Relaxed structures: Ga4Al2P3As3

One point defect at a time was put into Ga4Al2P3As3: P vacancy (site 1 of 3); Ga vacancy (site 1 of 4); As vacancy (next to 2 Al and 2 Ga). The perfect cell has 36 atoms. Its lattice was held, and the atoms relaxed.

Ga4Al2P3As3 (Cm), relaxed in PBE (VASP):
{"group": "Cm", "cell": {"a": 14.747, "b": 3.968, "c": 9.472, "beta": 105.84}, "sites": [["Al", "2a", 0.1125, 0, 0.2286], ["Al", "2a", 0.2772, 0.5, 0.556], ["As", "2a", 0.0129, 0.5, 0.1555], ["As", "2a", 0.0688, 0.5, 0.7609], ["As", "2a", 0.2364, 0, 0.0982], ["Ga", "2a", 0.0549, 0, 0.6027], ["Ga", "2a", 0.2259, 0.5, 0.9408], ["Ga", "2a", 0.3888, 0, 0.2867], ["Ga", "2a", 0.4404, 0, 0.8855], ["P", "2a", 0.1825, 0, 0.4875], ["P", "2a", 0.3465, 0.5, 0.8156], ["P", "2a", 0.4011, 0.5, 0.4339]]}

A neutral P vacancy (site 1 of 3) in Ga4Al2P3As3 (Cm), 36-atom cell, relaxed in PBE (VASP):
35
Lattice="-2.5869 0 9.1116 7.3733 -5.9521 0.0015 7.3733 5.9521 0.0015" pbc="T T T"
As 10.683 -1.92 0.83
As 10.683 1.92 0.83
As 3.215 0 0.93
As 7.157 -3.962 1.415
As 7.173 0 1.433
As 7.157 3.962 1.415
Al 8.496 -1.968 2.038
Al 8.496 1.968 2.038
Al 1.043 0 2.099
Ga 4.99 -3.934 2.631
Ga 4.997 0 2.621
Ga 4.99 3.934 2.631
P 4.786 -1.964 3.98
P 12.152 0 3.981
P 4.786 1.964 3.98
P 8.784 -2.016 4.45
P 1.392 0 4.455
P 8.784 2.016 4.45
Al 9.962 0 4.907
Al 2.645 -1.956 5.086
Al 2.645 1.956 5.086
Ga 6.596 -1.983 5.539
Ga -0.766 0 5.546
Ga 6.596 1.983 5.539
As 6.311 -3.982 6.986
As 6.601 0 7
As 6.311 3.982 6.986
P 2.976 -1.943 7.443
P 2.976 1.943 7.443
Ga 3.978 -4.054 8.063
Ga 4.295 0 8.08
Ga 3.978 4.054 8.063
Ga 8.812 0 8.378
Ga 0.858 -1.966 8.584
Ga 0.858 1.966 8.584

A neutral Ga vacancy (site 1 of 4) in Ga4Al2P3As3 (Cm), 36-atom cell, relaxed in PBE (VASP):
35
Lattice="-2.5869 0 9.1116 7.3733 -5.9521 0.0015 7.3733 5.9521 0.0015" pbc="T T T"
As 10.591 -1.776 0.81
As 10.591 1.776 0.81
As 3.232 0 0.896
As 7.163 -3.963 1.389
As 7.148 0 1.428
As 7.163 3.963 1.389
Al 8.469 -1.982 2.076
Al 1.054 0 2.082
Al 8.469 1.982 2.076
Ga 4.98 -3.997 2.576
Ga 4.991 0 2.627
Ga 4.98 3.997 2.576
P 4.792 -1.984 3.96
P 12.178 0 3.962
P 4.792 1.984 3.96
P 8.817 -1.972 4.446
P 1.441 0 4.437
P 8.817 1.972 4.446
Al 2.644 -1.989 5.074
Al 10.059 0 5.138
Al 2.644 1.989 5.074
Ga 6.657 -1.963 5.527
Ga -0.722 0 5.485
Ga 6.657 1.963 5.527
As 6.416 -3.97 6.94
As 6.416 3.97 6.94
As 6.525 0 7.074
P 3.009 -1.997 7.438
P 3.009 1.997 7.438
P 10.199 0 7.497
Ga 4.148 -4.052 8.027
Ga 4.148 4.052 8.027
Ga 4.226 0 8.065
Ga 0.898 -2.068 8.58
Ga 0.898 2.068 8.58

A neutral As vacancy (next to 2 Al and 2 Ga) in Ga4Al2P3As3 (Cm), 36-atom cell, relaxed in PBE (VASP):
35
Lattice="-2.5869 0 9.1116 7.3733 -5.9521 0.0015 7.3733 5.9521 0.0015" pbc="T T T"
As 3.228 0 0.823
As 10.557 -1.934 0.902
As 10.557 1.934 0.902
As 7.219 -3.81 1.431
As 7.219 3.81 1.431
Al 8.349 -1.569 2.04
Al 8.349 1.569 2.04
Al 1.05 0 2.057
Ga 5.011 -3.984 2.557
Ga 5.011 3.984 2.557
Ga 4.725 0 2.729
P 12.197 0 3.934
P 4.827 -2.014 3.957
P 4.827 2.014 3.957
P 8.815 -1.942 4.4
P 1.452 0 4.413
P 8.815 1.942 4.4
Al 2.646 -1.997 5.056
Al 10.058 0 5.084
Al 2.646 1.997 5.056
Ga 6.67 -1.949 5.515
Ga -0.725 0 5.475
Ga 6.67 1.949 5.515
As 6.422 -3.962 6.912
As 6.422 3.962 6.912
As 6.393 0 6.991
P 3.008 -1.978 7.446
P 10.437 0 7.445
P 3.008 1.978 7.446
Ga 4.215 -3.944 8.089
Ga 4.215 3.944 8.089
Ga 4.209 0 8.328
Ga 8.328 0 8.537
Ga 0.89 -2.048 8.55
Ga 0.89 2.048 8.55
